Relaxed structures: Cu3TaS4

In Cu3TaS4, a fraction x of the S atoms was replaced by Se. Every composition used one cell of 8 atoms with 4 of these sites, and the atoms and the lattice relaxed.

Cu3TaS4 (P-43m), relaxed in PBE (VASP):
{"group": "P-43m", "cell": {"a": 5.555}, "sites": [["Cu", "3d", 0, 0, 0.5], ["S", "4e", 0.241, 0.241, 0.241], ["Ta", "1a", 0, 0, 0]]}

Cu3TaSeS3 (R3m), relaxed in PBE (VASP):
{"group": "R3m", "cell": {"a": 7.996, "c": 9.513}, "sites": [["Cu", "9b", 0.0057, 0.5029, 0.4969], ["S", "9b", 0.176, 0.352, 0.5834], ["Se", "3a", 0, 0, 0.2584], ["Ta", "3a", 0, 0, 0.0007]]}

Cu3TaSe2S2 (Cmm2), relaxed in PBE (VASP):
{"group": "Cmm2", "cell": {"a": 7.844, "b": 8.128, "c": 5.642}, "sites": [["Cu", "2a", 0, 0, 0.5056], ["Cu", "4c", 0.25, 0.25, 0.9883], ["S", "4e", 0, 0.2315, 0.76], ["Se", "4d", 0.2425, 0.5, 0.2484], ["Ta", "2a", 0, 0, 0.0011]]}

Cu3TaSe3S (R3m), relaxed in PBE (VASP):
{"group": "R3m", "cell": {"a": 7.974, "c": 10.034}, "sites": [["Cu", "9b", 0.1696, 0.3392, 0.8362], ["S", "3a", 0, 0, 0.231], ["Se", "9b", 0.0035, 0.5017, 0.2537], ["Ta", "3a", 0, 0, 0.9994]]}

Cu3TaSe4 (P-43m), relaxed in PBE (VASP):
{"group": "P-43m", "cell": {"a": 5.738}, "sites": [["Cu", "3d", 0, 0, 0.5], ["Se", "4e", 0.2476, 0.2476, 0.2476], ["Ta", "1a", 0, 0, 0]]}
